Relaxed structures: TaVFe4

In TaVFe4, one Fe atom in 16 was replaced by Mn, Ni or Ru. All runs used one cell of 24 atoms, in which the atoms and the lattice relaxed.

TaVFe4 (F-43m), spin-polarized, relaxed in PBEsol (doubtful):
{"group": "F-43m", "cell": {"a": 6.576}, "sites": [["Fe", "16e", 0.1248, 0.1248, 0.3752], ["Ta", "4a", 0, 0, 0], ["V", "4d", 0.25, 0.25, 0.75]]}

Mn substituting for Fe in TaVFe4 (F-43m), 1 in 16, spin-polarized, relaxed in PBEsol (doubtful):
{"group": "R3m", "cell": {"a": 9.307, "c": 11.363}, "sites": [["Fe", "9b", 0.0004, 0.5002, 0.6246], ["Fe", "9b", 0.0837, 0.1673, 0.7905], ["Fe", "9b", 0.1668, 0.0834, 0.4593], ["Fe", "18c", 0.0835, 0.4166, 0.7917], ["Mn", "3a", 0, 0, 0.6245], ["Ta", "3a", 0, 0, 0.9993], ["Ta", "9b", 0.0019, 0.501, 0.0003], ["V", "3a", 0, 0, 0.2498], ["V", "9b", 0.167, 0.334, 0.5841]]}

Ni substituting for Fe in TaVFe4 (F-43m), 1 in 16, spin-polarized, relaxed in PBEsol (doubtful):
{"group": "R3m", "cell": {"a": 9.282, "c": 11.474}, "sites": [["Fe", "9b", 0.0833, 0.1667, 0.7944], ["Fe", "9b", 0.1662, 0.0831, 0.4571], ["Fe", "9b", 0.1674, 0.3347, 0.9584], ["Fe", "18c", 0.0834, 0.4163, 0.7917], ["Ni", "3a", 0, 0, 0.6248], ["Ta", "3a", 0, 0, 0.0017], ["Ta", "9b", 0.1686, 0.3371, 0.333], ["V", "3a", 0, 0, 0.2505], ["V", "9b", 0.1671, 0.3343, 0.5814]]}

Ni substituting for Fe in TaVFe4 (F-43m), 1 in 16, spin-polarized, relaxed in r2SCAN (doubtful):
{"group": "R3m", "cell": {"a": 9.573, "c": 11.742}, "sites": [["Fe", "9b", 0.0836, 0.1673, 0.7922], ["Fe", "9b", 0.1659, 0.0829, 0.458], ["Fe", "9b", 0.1668, 0.3335, 0.958], ["Fe", "18c", 0.0834, 0.4161, 0.7919], ["Ni", "3a", 0, 0, 0.6246], ["Ta", "3a", 0, 0, 0.9992], ["Ta", "9b", 0.0001, 0.5, 0.9999], ["V", "3a", 0, 0, 0.2507], ["V", "9b", 0.167, 0.3339, 0.5832]]}

Ru substituting for Fe in TaVFe4 (F-43m), 1 in 16, spin-polarized, relaxed in PBEsol (doubtful):
{"group": "R3m", "cell": {"a": 9.325, "c": 11.523}, "sites": [["Fe", "9b", 0.0002, 0.5001, 0.625], ["Fe", "9b", 0.0843, 0.1686, 0.7965], ["Fe", "9b", 0.1685, 0.0842, 0.4541], ["Fe", "18c", 0.0835, 0.4165, 0.792], ["Ru", "3a", 0, 0, 0.6246], ["Ta", "3a", 0, 0, 0.0021], ["Ta", "9b", 0.0025, 0.5012, 0.9998], ["V", "3a", 0, 0, 0.2488], ["V", "9b", 0.1684, 0.3368, 0.5821]]}

Ru substituting for Fe in TaVFe4 (F-43m), 1 in 16, spin-polarized, relaxed in r2SCAN (doubtful):
{"group": "R3m", "cell": {"a": 9.589, "c": 11.866}, "sites": [["Fe", "9b", 0.0001, 0.5001, 0.6245], ["Fe", "9b", 0.0839, 0.1679, 0.7953], ["Fe", "9b", 0.1669, 0.0835, 0.4549], ["Fe", "18c", 0.0836, 0.4165, 0.792], ["Ru", "3a", 0, 0, 0.6241], ["Ta", "3a", 0, 0, 0.0011], ["Ta", "9b", 0.0009, 0.5004, 0.9998], ["V", "3a", 0, 0, 0.2494], ["V", "9b", 0.1667, 0.3334, 0.5834]]}
